Monoclinic VMn3O8 from first principles

VMn3O8 was derived from CrMn3O8 (C2/m; itself made from MnO2 by substitution) by replacing Cr by V.

How was it computed?
PBE: plane-wave DFT (VASP), gave the structure
PET-OMat-S: machine-learned potential, relaxed for itself

Computing times, on virtual CPUs of a shared server
Method | k-points | One run
PBE (VASP) | 7×7×7 | 4 min on 12 CPUs
PET-OMat-S | n/a | under 1 s on 1 CPU
One run is the wall time to compute the 12-atom cell from scratch, at fixed geometry with those k-points, plus any analysis of its bands, orbitals and charges, which differs between methods.

PBE often misses the gap of magnetic compounds like this one. Bulk VMn3O8 was computed with one antiparallel order, which can lower its symmetry. At its relaxed geometry under PBE, the parallel order ends about 65 meV per magnetic atom higher, and no other order was tried.

Where are the atoms?
data_VMn3O8
_symmetry_space_group_name_H-M 'C2/m'
_symmetry_Int_Tables_number 12
_cell_length_a 8.976
_cell_length_b 5.702
_cell_length_c 4.494
_cell_angle_alpha 90
_cell_angle_beta 90.37
_cell_angle_gamma 90
loop_
_atom_site_label
_atom_site_fract_x
_atom_site_fract_y
_atom_site_fract_z
O1 0.0986 0.248 0.3047
O2 0.1519 0 0.8048
O3 0.3492 0 0.1965
V1 0 0 0.5
Mn1 0.25 0.25 0
Mn2 0 0.5 0.5

What does the calculation predict?
Property | Method and value
Volume per atom (Å³) | PET-OMat-S gives 9.93
Bulk modulus (GPa) | PET-OMat-S gives 182

What is known of its stability?
At 0 K, PET-OMat-S finds no imaginary vibration at the zone centre.